Relaxed structures: HgGa2Se4

In HgGa2Se4, one Ga atom in 10 (site 2 of 2) was replaced by Al, Cd or Sn. All runs used one cell of 35 atoms, in which the atoms and the lattice relaxed.

HgGa2Se4 (I-4), relaxed in PBEsol (GPAW):
{"group": "I-4", "cell": {"a": 5.737, "c": 10.846}, "sites": [["Ga", "2b", 0, 0, 0.5], ["Ga", "2c", 0, 0.5, 0.25], ["Hg", "2a", 0, 0, 0], ["Se", "8g", 0.2202, 0.2456, 0.6412]]}

Al substituting for Ga (site 2 of 2) in HgGa2Se4 (I-4), 1 in 10, relaxed in PBEsol (GPAW):
{"group": "I-4", "cell": {"a": 12.837, "c": 10.825}, "sites": [["Al", "2b", 0, 0, 0.5], ["Ga", "2c", 0, 0.5, 0.25], ["Ga", "8g", 0.0998, 0.7004, 0.9998], ["Ga", "8g", 0.1003, 0.2, 0.7495], ["Hg", "2d", 0, 0.5, 0.75], ["Hg", "8g", 0.0997, 0.2, 0.2509], ["Se", "8g", 0.0392, 0.358, 0.3917], ["Se", "8g", 0.0414, 0.8404, 0.6078], ["Se", "8g", 0.0577, 0.8612, 0.1091], ["Se", "8g", 0.061, 0.342, 0.8909], ["Se", "8g", 0.2393, 0.7571, 0.3909]]}

Cd substituting for Ga (site 2 of 2) in HgGa2Se4 (I-4), 1 in 10, relaxed in PBEsol (GPAW):
{"group": "I-4", "cell": {"a": 12.748, "c": 10.972}, "sites": [["Cd", "2b", 0, 0, 0.5], ["Ga", "2c", 0, 0.5, 0.25], ["Ga", "8g", 0.0972, 0.2043, 0.7539], ["Ga", "8g", 0.1016, 0.6974, 0.0009], ["Hg", "2d", 0, 0.5, 0.75], ["Hg", "8g", 0.1011, 0.1969, 0.2444], ["Se", "8g", 0.0379, 0.3546, 0.3867], ["Se", "8g", 0.0467, 0.8262, 0.6169], ["Se", "8g", 0.06, 0.8606, 0.1075], ["Se", "8g", 0.0626, 0.3469, 0.8971], ["Se", "8g", 0.2368, 0.7612, 0.3914]]}

Sn substituting for Ga (site 2 of 2) in HgGa2Se4 (I-4), 1 in 10, spin-polarized, relaxed in PBEsol (GPAW):
{"group": "I-4", "cell": {"a": 12.814, "c": 11.002}, "sites": [["Ga", "2c", 0, 0.5, 0.25], ["Ga", "8g", 0.0995, 0.2061, 0.7569], ["Ga", "8g", 0.1012, 0.6975, 0.0009], ["Hg", "2d", 0, 0.5, 0.75], ["Hg", "8g", 0.0998, 0.2014, 0.2419], ["Se", "8g", 0.0386, 0.3558, 0.3869], ["Se", "8g", 0.0477, 0.8232, 0.6225], ["Se", "8g", 0.0606, 0.8602, 0.1073], ["Se", "8g", 0.0621, 0.3477, 0.898], ["Se", "8g", 0.2376, 0.2379, 0.6088], ["Sn", "2b", 0, 0, 0.5]]}
